Relaxed structures: SrAuBi

One point defect at a time was put into SrAuBi: Sr vacancy; Au vacancy. The perfect cell has 24 atoms. Its lattice was held, and the atoms relaxed.

SrAuBi (P63/mmc), relaxed in rMS-RPBEl (VASP):
{"group": "P6_3/mmc", "cell": {"a": 4.849, "c": 9.037}, "sites": [["Au", "2c", "1/3", "2/3", 0.25], ["Bi", "2d", "1/3", "2/3", 0.75], ["Sr", "2a", 0, 0, 0]]}

SrAuBi (P63/mmc), relaxed in PBEsol+D3 (SIESTA):
{"group": "P6_3/mmc", "cell": {"a": 4.846, "c": 8.418}, "sites": [["Au", "2c", "1/3", "2/3", 0.25], ["Bi", "2d", "1/3", "2/3", 0.75], ["Sr", "2a", 0, 0, 0]]}

A neutral Sr vacancy in SrAuBi (P63/mmc), 24-atom cell, relaxed in r2SCAN (VASP):
{"group": "P-3m1", "cell": {"a": 9.708, "c": 8.837}, "sites": [["Au", "2d", "1/3", "2/3", 0.2212], ["Au", "6i", 0.1665, 0.3331, 0.7683], ["Bi", "2d", "1/3", "2/3", 0.7419], ["Bi", "6i", 0.1655, 0.331, 0.2686], ["Sr", "1a", 0, 0, 0], ["Sr", "3e", 0, 0.5, 0], ["Sr", "3f", 0, 0.5, 0.5]]}

A neutral Sr vacancy in SrAuBi (P63/mmc), 24-atom cell, relaxed in PBEsol (VASP):
{"group": "C2/m", "cell": {"a": 16.686, "b": 9.634, "c": 8.649, "beta": 90.0}, "sites": [["Au", "4i", 0.1666, 0, 0.7689], ["Au", "4i", 0.1666, 0.5, 0.7774], ["Au", "8j", 0.0833, 0.2498, 0.2312], ["Bi", "4i", 0.165, 0, 0.2726], ["Bi", "4i", 0.1667, 0.5, 0.2586], ["Bi", "8j", 0.0825, 0.2475, 0.7272], ["Sr", "2a", 0, 0, 0], ["Sr", "2b", 0, 0.5, 0], ["Sr", "2d", 0, 0.5, 0.5], ["Sr", "4e", 0.25, 0.25, 0], ["Sr", "4f", 0.25, 0.25, 0.5]]}

A neutral Sr vacancy in SrAuBi (P63/mmc), 24-atom cell, relaxed in rMS-RPBEl (VASP):
{"group": "P-3m1", "cell": {"a": 9.699, "c": 9.037}, "sites": [["Au", "2d", "1/3", "2/3", 0.2258], ["Au", "6i", 0.1666, 0.3332, 0.7651], ["Bi", "2d", "1/3", "2/3", 0.7444], ["Bi", "6i", 0.1654, 0.3309, 0.266], ["Sr", "1a", 0, 0, 0], ["Sr", "3e", 0, 0.5, 0], ["Sr", "3f", 0, 0.5, 0.5]]}

A neutral Sr vacancy in SrAuBi (P63/mmc), 24-atom cell, relaxed in PBEsol+D3 (SIESTA):
{"group": "P-3m1", "cell": {"a": 9.692, "c": 8.418}, "sites": [["Au", "2d", "1/3", "2/3", 0.2214], ["Au", "6i", 0.1668, 0.3336, 0.778], ["Bi", "2d", "1/3", "2/3", 0.7351], ["Bi", "6i", 0.1634, 0.3268, 0.2815], ["Sr", "1a", 0, 0, 0], ["Sr", "3e", 0, 0.5, 0], ["Sr", "3f", 0, 0.5, 0.5]]}

A neutral Au vacancy in SrAuBi (P63/mmc), 24-atom cell, relaxed in r2SCAN (VASP):
{"group": "P-6m2", "cell": {"a": 9.708, "c": 8.837}, "sites": [["Au", "1d", "1/3", "2/3", 0.5], ["Au", "3j", 0.5071, 0.0141, 0], ["Au", "3k", 0.3328, 0.1664, 0.5], ["Bi", "1b", 0, 0, 0.5], ["Bi", "1c", "1/3", "2/3", 0], ["Bi", "3j", 0.3127, 0.1563, 0], ["Bi", "3k", 0.5007, 0.0013, 0.5], ["Sr", "2i", "2/3", "1/3", 0.2375], ["Sr", "6n", 0.1678, 0.3357, 0.2493]]}

A neutral Au vacancy in SrAuBi (P63/mmc), 24-atom cell, relaxed in PBEsol (VASP):
{"group": "P-6m2", "cell": {"a": 9.634, "c": 8.649}, "sites": [["Au", "1a", 0, 0, 0], ["Au", "3j", 0.0006, 0.5003, 0], ["Au", "3k", 0.3464, 0.1732, 0.5], ["Bi", "1b", 0, 0, 0.5], ["Bi", "1c", "1/3", "2/3", 0], ["Bi", "3j", 0.3347, 0.1674, 0], ["Bi", "3k", 0.0212, 0.5106, 0.5], ["Sr", "2i", "2/3", "1/3", 0.2622], ["Sr", "6n", 0.1654, 0.3308, 0.2504]]}

A neutral Au vacancy in SrAuBi (P63/mmc), 24-atom cell, relaxed in rMS-RPBEl (VASP):
{"group": "P-6m2", "cell": {"a": 9.699, "c": 9.037}, "sites": [["Au", "1c", "1/3", "2/3", 0], ["Au", "3j", 0.3338, 0.1669, 0], ["Au", "3k", 0.1606, 0.3213, 0.5], ["Bi", "1d", "1/3", "2/3", 0.5], ["Bi", "1e", "2/3", "1/3", 0], ["Bi", "3j", 0.166, 0.3321, 0], ["Bi", "3k", 0.352, 0.176, 0.5], ["Sr", "2g", 0, 0, 0.2627], ["Sr", "6n", 0.0026, 0.5013, 0.2506]]}

A neutral Au vacancy in SrAuBi (P63/mmc), 24-atom cell, relaxed in PBEsol+D3 (SIESTA):
{"group": "P-6m2", "cell": {"a": 9.692, "c": 8.418}, "sites": [["Au", "1c", "1/3", "2/3", 0], ["Au", "3j", 0.3335, 0.1667, 0], ["Au", "3k", 0.1594, 0.3189, 0.5], ["Bi", "1d", "1/3", "2/3", 0.5], ["Bi", "1e", "2/3", "1/3", 0], ["Bi", "3j", 0.1662, 0.3324, 0], ["Bi", "3k", 0.359, 0.1795, 0.5], ["Sr", "2g", 0, 0, 0.2616], ["Sr", "6n", 0.0021, 0.501, 0.2513]]}
